Relaxed structures: SrO

Films of SrO with (110) faces were cut to different thicknesses. Each has the bulk's composition, and bare surfaces. The in-plane lattice was held at the bulk's, and all atoms relaxed.

SrO (Fm-3m), relaxed in LDA (VASP):
{"group": "Fm-3m", "cell": {"a": 5.079}, "sites": [["O", "4a", 0, 0, 0], ["Sr", "4b", 0, 0, 0.5]]}

The (110) surface of SrO (Fm-3m), 3.6 Å film, relaxed in LDA (VASP):
4
Lattice="3.5914 0 0 0 5.079 0 0 0 14.7944" pbc="T T F"
Sr 1.796 0 6.592
O 1.796 2.539 6.809
O 0 0 7.986
Sr 0 2.539 8.203

The (110) surface of SrO (Fm-3m), 3.6 Å film, relaxed in PBE (CP2K):
4
Lattice="3.6834 0 0 0 5.2091 0 0 0 14.7944" pbc="T T F"
Sr 1.842 0 6.6
O 1.842 2.605 6.792
O 0 0 8.002
Sr 0 2.605 8.194

The (110) surface of SrO (Fm-3m), 5.4 Å film, relaxed in LDA (VASP):
6
Lattice="3.5914 0 0 0 5.079 0 0 0 16.5888" pbc="T T F"
Sr 1.796 0 6.586
O 1.796 2.539 6.645
O 0 0 8.294
Sr 0 2.539 8.294
O 1.796 2.539 9.943
Sr 1.796 0 10.003

The (110) surface of SrO (Fm-3m), 5.4 Å film, relaxed in PBE (CP2K):
6
Lattice="3.6834 0 0 0 5.2091 0 0 0 16.5888" pbc="T T F"
Sr 1.842 0 6.55
O 1.842 2.605 6.598
O 0 0 8.294
Sr 0 2.605 8.294
Sr 1.842 0 10.039
O 1.842 2.605 9.991

The (110) surface of SrO (Fm-3m), 7.2 Å film, relaxed in LDA (VASP):
8
Lattice="3.5914 0 0 0 5.079 0 0 0 18.3832" pbc="T T F"
Sr 1.796 0 6.567
O 1.796 2.539 6.732
O 0 0 8.1
Sr 0 2.539 8.242
Sr 1.796 0 10.141
O 1.796 2.539 10.283
O 0 0 11.651
Sr 0 2.539 11.817

The (110) surface of SrO (Fm-3m), 7.2 Å film, relaxed in PBE (CP2K):
8
Lattice="3.6834 0 0 0 5.2091 0 0 0 18.3832" pbc="T T F"
Sr 1.842 0 6.516
O 1.842 2.605 6.656
O 0 0 8.063
Sr 0 2.605 8.181
Sr 1.842 0 10.202
O 1.842 2.605 10.32
O 0 0 11.727
Sr 0 2.605 11.867

The (110) surface of SrO (Fm-3m), 9.0 Å film, relaxed in LDA (VASP):
10
Lattice="3.5914 0 0 0 5.079 0 0 0 20.1776" pbc="T T F"
Sr 1.796 0 6.585
O 1.796 2.539 6.679
O 0 0 8.202
Sr 0 2.539 8.246
Sr 1.796 0 10.089
O 1.796 2.539 10.089
Sr 0 2.539 11.932
O 0 0 11.975
O 1.796 2.539 13.499
Sr 1.796 0 13.592

The (110) surface of SrO (Fm-3m), 9.0 Å film, relaxed in PBE (CP2K):
10
Lattice="3.6834 0 0 0 5.2091 0 0 0 20.1776" pbc="T T F"
Sr 1.842 0 6.507
O 1.842 2.605 6.585
O 0 0 8.147
Sr 0 2.605 8.184
Sr 1.842 0 10.089
O 1.842 2.605 10.089
O 0 0 12.031
Sr 0 2.605 11.994
O 1.842 2.605 13.592
Sr 1.842 0 13.67
